Relaxed structures: MgZnSe2

In MgZnSe2, one Se atom in 16 (next to 4 Mg and 2 Zn) was replaced by Cl, As or Te. All runs used one cell of 32 atoms, in which the atoms and the lattice relaxed.

Cl substituting for Se (next to 4 Mg and 2 Zn) in MgZnSe2 (P4/mmm), 1 in 16, relaxed in PBE:
{"group": "I4/mmm", "cell": {"a": 10.855, "c": 10.981}, "sites": [["Cl", "2a", 0, 0, 0], ["Mg", "8i", 0, 0.2541, 0], ["Mg", "8j", 0, 0.2515, 0.5], ["Se", "2b", 0, 0, 0.5], ["Se", "4c", 0, 0.5, 0], ["Se", "8h", 0.2478, 0.2478, 0], ["Se", "16n", 0, 0.2465, 0.2483], ["Zn", "4d", 0, 0.5, 0.25], ["Zn", "4e", 0, 0, 0.2663], ["Zn", "8f", 0.25, 0.25, 0.25]]}

As substituting for Se (next to 4 Mg and 2 Zn) in MgZnSe2 (P4/mmm), 1 in 16, relaxed in PBE:
{"group": "I4/mmm", "cell": {"a": 10.897, "c": 10.873}, "sites": [["As", "2a", 0, 0, 0], ["Mg", "8i", 0, 0.2497, 0], ["Mg", "8j", 0, 0.2498, 0.5], ["Se", "2b", 0, 0, 0.5], ["Se", "4c", 0, 0.5, 0], ["Se", "8h", 0.2487, 0.2487, 0.5], ["Se", "16n", 0, 0.2516, 0.2499], ["Zn", "4d", 0, 0.5, 0.25], ["Zn", "4e", 0, 0, 0.2463], ["Zn", "8f", 0.25, 0.25, 0.25]]}

Te substituting for Se (next to 4 Mg and 2 Zn) in MgZnSe2 (P4/mmm), 1 in 16, relaxed in PBE:
{"group": "I4/mmm", "cell": {"a": 10.958, "c": 10.932}, "sites": [["Mg", "8i", 0, 0.2601, 0], ["Mg", "8j", 0, 0.2499, 0.5], ["Se", "2b", 0, 0, 0.5], ["Se", "4c", 0, 0.5, 0], ["Se", "8h", 0.2486, 0.2486, 0.5], ["Se", "16n", 0, 0.2519, 0.2506], ["Te", "2a", 0, 0, 0], ["Zn", "4d", 0, 0.5, 0.25], ["Zn", "4e", 0, 0, 0.2586], ["Zn", "8f", 0.25, 0.25, 0.25]]}
